Relaxed structures: AgAlO2

In AgAlO2, one Ag atom in 8 was replaced by Cd or Pb. All runs used one cell of 32 atoms, in which the atoms and the lattice relaxed.

Cd substituting for Ag in AgAlO2 (Pna21), 1 in 8, relaxed in r2SCAN:
32
Lattice="-5.4149 -0.023 -5.4094 5.4349 0.0272 -5.4291 5.3927 -6.9463 -0.0072" pbc="T T T"
O 6.106 -5.693 -8.613
O 3.388 -4.714 -8.422
Al 2.349 -6.096 -8.101
Al 5.076 -4.315 -8.13
Ag 2.397 -2.538 -8.114
Ag -0.286 -0.911 -8.085
O 2.404 -6.492 -6.363
O 7.918 -6.451 -6.422
O -0.116 -4.054 -6.368
O 5.283 -3.904 -6.438
O -0.686 -1.256 -5.793
O 2.047 -2.259 -5.747
O 4.781 -1.104 -5.712
Cd 0.352 -6.073 -5.435
Ag 5.696 -6.03 -5.394
Ag 3.136 -4.369 -5.382
Ag 8.385 -4.362 -5.381
Al 0.355 -2.63 -5.415
Al 5.764 -2.57 -5.4
Al -2.356 -0.899 -5.393
Al 3.038 -0.846 -5.398
O 0.134 -3.012 -3.722
O 5.566 -2.986 -3.704
O -2.529 -0.471 -3.701
O 2.894 -0.459 -3.691
O 6.067 -5.738 -3.022
O 3.369 -4.675 -3.009
Al 2.354 -6.079 -2.7
Al 5.063 -4.328 -2.7
Ag 2.364 -2.537 -2.683
Ag -0.313 -0.948 -2.731
O 2.017 -2.251 -0.309

Cd substituting for Ag in AgAlO2 (Pna21), 1 in 8, relaxed in PBEsol:
32
Lattice="-5.3837 -0.0239 -5.433 5.4035 0.0265 -5.4525 5.3612 -6.876 -0.0082" pbc="T T T"
O 6.017 -5.676 -8.655
O 3.312 -4.62 -8.475
Al 5.015 -4.269 -8.171
Al 2.308 -6.037 -8.145
Ag 2.363 -2.462 -8.128
Ag -0.306 -0.95 -8.105
O 7.862 -6.379 -6.452
O 5.241 -3.88 -6.47
O 2.384 -6.411 -6.395
O -0.141 -4.017 -6.401
O 2.087 -2.287 -5.784
O -0.623 -1.192 -5.824
O 4.795 -1.071 -5.753
Cd 0.358 -5.989 -5.446
Ag 5.693 -5.928 -5.387
Ag 3.153 -4.371 -5.381
Ag 8.351 -4.36 -5.381
Al 0.38 -2.603 -5.448
Al 5.763 -2.553 -5.433
Al -2.311 -0.882 -5.424
Al 3.043 -0.843 -5.43
O 0.151 -2.978 -3.746
O 5.559 -2.952 -3.726
O -2.505 -0.47 -3.724
O 2.897 -0.459 -3.714
O 5.977 -5.723 -3.037
O 3.293 -4.582 -3.036
Al 2.31 -6.018 -2.716
Al 5.003 -4.28 -2.719
Ag 2.325 -2.461 -2.674
Ag -0.337 -0.983 -2.715
O 2.061 -2.265 -0.327

Pb substituting for Ag in AgAlO2 (Pna21), 1 in 8, relaxed in r2SCAN:
32
Lattice="-5.4574 -0.005 -5.4635 5.4095 -0.0014 -5.4162 5.431 -7.0802 0.0196" pbc="T T T"
O 3.406 -4.844 -8.476
O 6.105 -5.848 -8.428
Ag 2.4 -2.641 -8.164
Al 2.359 -6.215 -8.138
Al 5.078 -4.437 -8.091
Ag -0.353 -0.986 -8.109
O -0.269 -3.952 -6.46
O 2.488 -6.596 -6.397
O 8.046 -6.59 -6.382
O 5.278 -4.045 -6.397
O 1.977 -2.3 -5.797
O 4.684 -1.317 -5.778
O -0.695 -1.208 -5.746
Pb 0.279 -6.152 -5.478
Ag 3.09 -4.399 -5.403
Ag 8.314 -4.409 -5.351
Al 5.753 -2.676 -5.413
Al 0.291 -2.636 -5.431
Al -2.386 -0.884 -5.425
Al 2.991 -0.922 -5.416
Ag 5.771 -6.146 -5.325
O 0.157 -3.134 -3.751
O 5.608 -3.059 -3.706
O -2.619 -0.461 -3.739
O 2.866 -0.476 -3.713
O 3.393 -4.793 -3.061
O 6.096 -5.827 -2.857
Ag -0.373 -1.002 -2.788
Al 2.399 -6.196 -2.665
Al 5.068 -4.385 -2.706
Ag 2.377 -2.613 -2.711
O 2.012 -2.232 -0.351

Pb substituting for Ag in AgAlO2 (Pna21), 1 in 8, relaxed in PBEsol:
32
Lattice="-5.4318 -0.0007 -5.489 5.3752 -0.007 -5.4327 5.4076 -7.0086 0.0232" pbc="T T T"
O 3.339 -4.753 -8.521
O 6.016 -5.834 -8.445
Al 2.316 -6.152 -8.182
Ag 2.381 -2.576 -8.193
Al 5.023 -4.39 -8.114
Ag -0.388 -1.004 -8.134
O -0.317 -3.901 -6.484
O 2.481 -6.515 -6.433
O 8.003 -6.52 -6.405
O 5.23 -4.029 -6.407
O 2.01 -2.337 -5.844
O 4.699 -1.286 -5.813
O -0.631 -1.137 -5.781
Pb 0.288 -6.065 -5.483
Al 0.308 -2.604 -5.46
Al -2.339 -0.866 -5.461
Ag 3.088 -4.411 -5.406
Al 5.753 -2.663 -5.43
Al 2.991 -0.93 -5.448
Ag 5.783 -6.046 -5.298
Ag 8.284 -4.406 -5.341
O 0.178 -3.096 -3.768
O -2.601 -0.457 -3.767
O 5.6 -3.012 -3.708
O 2.855 -0.483 -3.739
O 3.32 -4.699 -3.088
O 6.01 -5.804 -2.851
Ag -0.397 -1.03 -2.776
Al 2.361 -6.133 -2.675
Al 5.008 -4.331 -2.714
Ag 2.344 -2.542 -2.705
O 2.058 -2.247 -0.37
